Ti4Cr4CN3 (I4mm)

This crystal was built from TiCrN (P4/nmm) by replacing 25% of the N by C in an ordered pattern.

How was it computed?
The DFT code relaxed the cell in r2SCAN, with the DFT code's soft PAW datasets, plane waves to 500 eV, Gaussian smearing of 0.1 eV. A copy was also relaxed with PBEsol and the machine-learned potential MACE-MPA-0.

Computing times, on virtual CPUs of a shared AMD EPYC server
Method | k-points | One run
r2SCAN | 7×7×7 | 61 s on 1 CPU
PBEsol | 7×7×7 | 42 s on 1 CPU
r2SCAN+rVV10 | 7×7×7 | 57 s on 1 CPU
MACE-MPA-0 | n/a | under 1 s on 1 CPU
One run is the wall time to compute the 12-atom cell from scratch, at fixed geometry with those k-points, plus any analysis of its bands, orbitals and charges, which differs between methods.

The properties listed below are for a state with no moment on Cr. The formation energy's elemental references include diamond-cubic C. The density of states is a broadened average over interpolated bands, and can be 20% or more from the value at the Fermi level itself.

Where are the atoms?
The crystal is tetragonal (I4mm). Its primitive cell in fractional coordinates:
a, b, c = 4.215, 4.215, 7.646 Å; α, β, γ = 106°, 106°, 90°
C 0.9245 0.9245 0.349
N 0.4281 0.4281 0.3563
N 0.5728 0.0728 0.6457
N 0.0728 0.5728 0.6457
Ti 0.0754 0.0754 0.6508
Ti 0.5771 0.5771 0.6542
Ti 0.4256 0.9256 0.3512
Ti 0.9256 0.4256 0.3512
Cr 0.788 0.788 0.0759
Cr 0.2886 0.2886 0.0772
Cr 0.7107 0.2107 0.9215
Cr 0.2107 0.7107 0.9215

What does the calculation predict?
Formation energy (eV/atom): r2SCAN gives −1.036, PBEsol gives −1.105, MACE-MPA-0 gives −1.022
Volume per atom (Å³): r2SCAN gives 10.43, PBEsol gives 10.24, MACE-MPA-0 gives 10.55
Bulk modulus (GPa): PBEsol gives 271, MACE-MPA-0 gives 229
Density of states within 0.4 eV of E_F (states/eV per atom): r2SCAN gives 0.50, PBEsol gives 0.52
Shear modulus (GPa): PBEsol gives 165, MACE-MPA-0 gives 144

It has no band gap in r2SCAN, and the states at the Fermi level are mainly Cr d and Ti d.

What is known of its stability?
At 0 K, r2SCAN finds no imaginary vibration at the zone centre.